Relaxed structures: La2SeO5

Hydrostatic pressure was applied to La2SeO5. The atoms and the lattice relaxed at each pressure.

La2SeO5 (Aem2), relaxed in r2SCAN:
{"group": "Aem2", "cell": {"a": 11.239, "b": 16.71, "c": 5.72}, "sites": [["La", "4c", 0.1111, 0.25, 0.9754], ["La", "4c", 0.3829, 0.25, 0.4688], ["La", "8d", 0.1133, 0.0847, 0.4639], ["O", "4a", 0, 0, 0.2165], ["O", "4c", 0.2084, 0.25, 0.3535], ["O", "8d", 0.0065, 0.1646, 0.7167], ["O", "8d", 0.257, 0.0517, 0.1153], ["O", "8d", 0.2894, 0.1502, 0.7611], ["O", "8d", 0.4365, 0.158, 0.1248], ["Se", "8d", 0.368, 0.0887, 0.9481]]}

La2SeO5 (Aem2), relaxed in PBEsol:
{"group": "Aem2", "cell": {"a": 11.151, "b": 16.563, "c": 5.667}, "sites": [["La", "4c", 0.1114, 0.25, 0.9728], ["La", "4c", 0.3834, 0.25, 0.4704], ["La", "8d", 0.1138, 0.0847, 0.4617], ["O", "4a", 0, 0, 0.2138], ["O", "4c", 0.2082, 0.25, 0.3508], ["O", "8d", 0.006, 0.1645, 0.7143], ["O", "8d", 0.259, 0.0487, 0.1189], ["O", "8d", 0.2876, 0.151, 0.7622], ["O", "8d", 0.4394, 0.1576, 0.1292], ["Se", "8d", 0.3694, 0.088, 0.9469]]}

La2SeO5 (Aem2), at 2 GPa, relaxed in r2SCAN:
{"group": "Aem2", "cell": {"a": 11.105, "b": 16.511, "c": 5.68}, "sites": [["La", "4c", 0.1126, 0.25, 0.9725], ["La", "4c", 0.3847, 0.25, 0.471], ["La", "8d", 0.1154, 0.0847, 0.4628], ["O", "4a", 0, 0, 0.2148], ["O", "4c", 0.208, 0.25, 0.3577], ["O", "8d", 0.0063, 0.1647, 0.7147], ["O", "8d", 0.2598, 0.0476, 0.1143], ["O", "8d", 0.2907, 0.1491, 0.7625], ["O", "8d", 0.4382, 0.1563, 0.1283], ["Se", "8d", 0.3711, 0.0863, 0.9466]]}

La2SeO5 (Aem2), at 2 GPa, relaxed in PBEsol:
{"group": "Aem2", "cell": {"a": 11.017, "b": 16.366, "c": 5.626}, "sites": [["La", "4c", 0.1129, 0.25, 0.97], ["La", "4c", 0.3851, 0.25, 0.4726], ["La", "8d", 0.1159, 0.0847, 0.4603], ["O", "4a", 0, 0, 0.2117], ["O", "4c", 0.2077, 0.25, 0.3552], ["O", "8d", 0.0059, 0.1646, 0.7124], ["O", "8d", 0.2621, 0.0445, 0.1181], ["O", "8d", 0.2889, 0.1499, 0.7638], ["O", "8d", 0.4411, 0.1557, 0.1328], ["Se", "8d", 0.3727, 0.0855, 0.945]]}

La2SeO5 (Aem2), at 4 GPa, relaxed in r2SCAN:
{"group": "Aem2", "cell": {"a": 10.992, "b": 16.356, "c": 5.643}, "sites": [["La", "4c", 0.1139, 0.25, 0.9698], ["La", "4c", 0.386, 0.25, 0.4728], ["La", "8d", 0.1171, 0.0847, 0.4612], ["O", "4a", 0, 0, 0.2127], ["O", "4c", 0.2075, 0.25, 0.3611], ["O", "8d", 0.0062, 0.1648, 0.7127], ["O", "8d", 0.2624, 0.0443, 0.1142], ["O", "8d", 0.2917, 0.1483, 0.764], ["O", "8d", 0.4395, 0.1549, 0.1314], ["Se", "8d", 0.3738, 0.0843, 0.9454]]}

La2SeO5 (Aem2), at 4 GPa, relaxed in PBEsol:
{"group": "Aem2", "cell": {"a": 10.903, "b": 16.21, "c": 5.588}, "sites": [["La", "4c", 0.1143, 0.25, 0.9673], ["La", "4c", 0.3865, 0.25, 0.4745], ["La", "8d", 0.1177, 0.0848, 0.4586], ["O", "4a", 0, 0, 0.2095], ["O", "4c", 0.2072, 0.25, 0.3587], ["O", "8d", 0.0058, 0.1647, 0.7103], ["O", "8d", 0.265, 0.041, 0.1182], ["O", "8d", 0.2898, 0.149, 0.7655], ["O", "8d", 0.4425, 0.1543, 0.1359], ["Se", "8d", 0.3755, 0.0834, 0.9435]]}

La2SeO5 (Aem2), at 8 GPa, relaxed in r2SCAN:
{"group": "Aem2", "cell": {"a": 10.8, "b": 16.13, "c": 5.572}, "sites": [["La", "4c", 0.1163, 0.25, 0.9649], ["La", "4c", 0.3879, 0.25, 0.476], ["La", "8d", 0.1198, 0.0849, 0.4575], ["O", "4a", 0, 0, 0.2081], ["O", "4c", 0.2063, 0.25, 0.3671], ["O", "8d", 0.006, 0.1649, 0.7089], ["O", "8d", 0.2672, 0.0391, 0.1153], ["O", "8d", 0.2929, 0.147, 0.7666], ["O", "8d", 0.4412, 0.153, 0.1371], ["Se", "8d", 0.3782, 0.0815, 0.9436]]}

La2SeO5 (Aem2), at 8 GPa, relaxed in PBEsol:
{"group": "Aem2", "cell": {"a": 10.711, "b": 15.99, "c": 5.514}, "sites": [["La", "4c", 0.1166, 0.25, 0.9623], ["La", "4c", 0.3884, 0.25, 0.4778], ["La", "8d", 0.1205, 0.085, 0.4544], ["O", "4a", 0, 0, 0.2041], ["O", "4c", 0.2057, 0.25, 0.3654], ["O", "8d", 0.0057, 0.1649, 0.7061], ["O", "8d", 0.2707, 0.0355, 0.1201], ["O", "8d", 0.2909, 0.1475, 0.7687], ["O", "8d", 0.4442, 0.1523, 0.1416], ["Se", "8d", 0.3803, 0.0804, 0.9412]]}
